Fe4CoNi3 (P4/mmm)

The starting structure is that of NiFe (P4/mmm), with 1/4 of the Ni replaced by Co in one ordered arrangement.

How was it computed?
The DFT code relaxed the cell in PBEsol, with the DFT code's soft PAW datasets, plane waves to 420 eV, Gaussian smearing of 0.1 eV. A copy was also relaxed with the hybrid HSE06, the machine-learned potential PET-OMat-S and r2SCAN.

Computing times, on virtual CPUs of a shared Intel Xeon server
Method | k-points | One run
PBEsol | 16×16×3 | 2.7 min on 1 CPU
r2SCAN | 16×16×3 | 4 min on 1 CPU
HSE06 | 13×13×3 | 46 s on 16 CPUs
PET-OMat-S | n/a | under 1 s on 1 CPU
PBEsol+DMFT (w2dynamics) | 16×16×4 | not given
One run is the wall time to compute the 8-atom cell from scratch, at fixed geometry with those k-points, plus any analysis of its bands, orbitals and charges, which differs between methods. DMFT's k-points and times are for primitive cells, which can have fewer atoms, and one run covers its bands and all the iterations of its loop.

HSE06 tends to make a metal's bands too wide and its moments too large, so a GGA is often nearer to measurement. The density of states is a broadened average over interpolated bands, and can be 20% or more from the value at the Fermi level itself. Bulk Fe4CoNi3 was computed with parallel spins. At its relaxed geometry under PBEsol, the lower of two antiparallel starts ends within 15 meV per magnetic atom, so the true order is left open.

Where are the atoms?
The crystal is tetragonal (P4/mmm). Its primitive cell in extended XYZ format, in Å:
8
Lattice="2.4728 0 0 0 2.4728 0 0 0 14.0891" pbc="T T T"
Fe 0 0 8.801
Fe 0 0 12.328
Fe 0 0 1.761
Fe 0 0 5.288
Co 1.236 1.236 7.045
Ni 1.236 1.236 10.563
Ni 1.236 1.236 0
Ni 1.236 1.236 3.527

What does the calculation predict?
Property | PBEsol | HSE06 | PET-OMat-S | r2SCAN
Formation energy (eV/atom) | −0.022 | −0.150 | −0.034 | −0.073
Spin moment per atom (μB) | 1.67 | 2.04 | n/a | 1.89
Volume per atom (Å³) | 10.77 | 11.68 | 11.20 | 11.22
Bulk modulus (GPa) | n/a | n/a | 159 | n/a
Density of states at E_F (states/eV per atom) | 0.88 | 0.50 | n/a | 0.67

It has no band gap in PBEsol, and the states at the Fermi level are mainly Fe d, Ni d and Co d. It has none in HSE06 either. Dynamical mean-field theory (PBEsol+DMFT in w2dynamics; U = 7.3 eV and J = 0.88 eV on Co d; U = 6.6 eV and J = 0.82 eV on Fe d; U = 8.5 eV and J = 0.93 eV on Ni d) describes the paramagnet at 600 K. Such results depend on U and J. The paramagnet is a bad metal, in which d electrons of Fe scatter too strongly to form quasiparticles, so it has no mass enhancement. It has unscreened d moments of up to 2.1 μB.

What is known of its stability?
At 0 K, PET-OMat-S finds no imaginary vibration at the zone centre.